Relaxed structures: Pb2SnS2Te

Biaxial strain was applied to Pb2SnS2Te in the (001) plane. Positive strain is tensile. Indices refer to the conventional cell of the ordered crystal (Immm). The atoms and the rest of the lattice relaxed, so that the only stress is the imposed one.

Pb2SnS2Te (Immm), -1.5% biaxial strain in the (001) plane, relaxed in PBEsol (GPAW):
{"group": "Immm", "cell": {"a": 4.183, "b": 5.958, "c": 12.877}, "sites": [["Pb", "4i", 0, 0, 0.184], ["S", "4j", 0, 0.5, 0.1554], ["Sn", "2c", 0, 0, 0.5], ["Te", "2b", 0, 0.5, 0.5]]}

Pb2SnS2Te (Immm), -3% biaxial strain in the (001) plane, relaxed in PBEsol (GPAW):
{"group": "Immm", "cell": {"a": 4.119, "b": 5.867, "c": 13.035}, "sites": [["Pb", "4i", 0, 0, 0.184], ["S", "4j", 0, 0.5, 0.1543], ["Sn", "2c", 0, 0, 0.5], ["Te", "2b", 0, 0.5, 0.5]]}

Pb2SnS2Te (Immm), -4.5% biaxial strain in the (001) plane, relaxed in PBEsol (GPAW):
{"group": "Immm", "cell": {"a": 4.055, "b": 5.776, "c": 13.258}, "sites": [["Pb", "4i", 0, 0, 0.1843], ["S", "4j", 0, 0.5, 0.1519], ["Sn", "2c", 0, 0, 0.5], ["Te", "2b", 0, 0.5, 0.5]]}

Pb2SnS2Te (Immm), -4.5% biaxial strain in the (001) plane, other dimensions held, relaxed in PBEsol (GPAW):
{"group": "Immm", "cell": {"a": 4.055, "b": 5.776, "c": 12.741}, "sites": [["Pb", "4i", 0, 0, 0.1848], ["S", "4j", 0, 0.5, 0.1525], ["Sn", "2c", 0, 0, 0.5], ["Te", "2b", 0, 0.5, 0.5]]}
